Relaxed structures: MnFeNi2

In MnFeNi2, one Ni atom in 16 was replaced by Al, Co or Zn. All runs used one cell of 32 atoms, in which the atoms and the lattice relaxed.

MnFeNi2 (P4/mmm), spin-polarized, relaxed in PBEsol:
{"group": "P4/mmm", "cell": {"a": 3.496, "c": 3.539}, "sites": [["Fe", "1a", 0, 0, 0], ["Mn", "1c", 0.5, 0.5, 0], ["Ni", "2e", 0, 0.5, 0.5]]}

Al substituting for Ni in MnFeNi2 (P4/mmm), 1 in 16, spin-polarized, relaxed in PBEsol:
{"group": "Immm", "cell": {"a": 6.964, "b": 6.977, "c": 14.35}, "sites": [["Al", "2a", 0, 0, 0], ["Fe", "8m", 0.2453, 0.5, 0.3718], ["Fe", "8m", 0.249, 0, 0.3751], ["Mn", "8l", 0, 0.2495, 0.375], ["Mn", "8l", 0, 0.2552, 0.1282], ["Ni", "2b", 0, 0.5, 0.5], ["Ni", "2c", 0, 0, 0.5], ["Ni", "2d", 0, 0.5, 0], ["Ni", "4i", 0, 0, 0.2498], ["Ni", "4j", 0, 0.5, 0.2507], ["Ni", "8k", 0.25, 0.25, 0.25], ["Ni", "8n", 0.2487, 0.2487, 0]]}

Co substituting for Ni in MnFeNi2 (P4/mmm), 1 in 16, spin-polarized, relaxed in PBEsol:
{"group": "Immm", "cell": {"a": 6.993, "b": 7.002, "c": 14.101}, "sites": [["Co", "2a", 0, 0, 0], ["Fe", "8m", 0.2486, 0, 0.1241], ["Fe", "8m", 0.2495, 0.5, 0.1253], ["Mn", "8l", 0, 0.2488, 0.124], ["Mn", "8l", 0, 0.2504, 0.3749], ["Ni", "2b", 0, 0.5, 0.5], ["Ni", "2c", 0, 0, 0.5], ["Ni", "2d", 0, 0.5, 0], ["Ni", "4i", 0, 0, 0.2502], ["Ni", "4j", 0, 0.5, 0.2497], ["Ni", "8k", 0.25, 0.25, 0.25], ["Ni", "8n", 0.2498, 0.2504, 0]]}

Zn substituting for Ni in MnFeNi2 (P4/mmm), 1 in 16, spin-polarized, relaxed in PBEsol:
{"group": "Immm", "cell": {"a": 6.978, "b": 6.982, "c": 14.308}, "sites": [["Fe", "8m", 0.2458, 0, 0.1276], ["Fe", "8m", 0.249, 0.5, 0.1249], ["Mn", "8l", 0, 0.2457, 0.3725], ["Mn", "8l", 0, 0.2507, 0.1251], ["Ni", "2a", 0, 0, 0], ["Ni", "2c", 0, 0, 0.5], ["Ni", "2d", 0, 0.5, 0], ["Ni", "4i", 0, 0, 0.2494], ["Ni", "4j", 0, 0.5, 0.2503], ["Ni", "8k", 0.25, 0.25, 0.25], ["Ni", "8n", 0.2497, 0.2499, 0], ["Zn", "2b", 0, 0.5, 0.5]]}
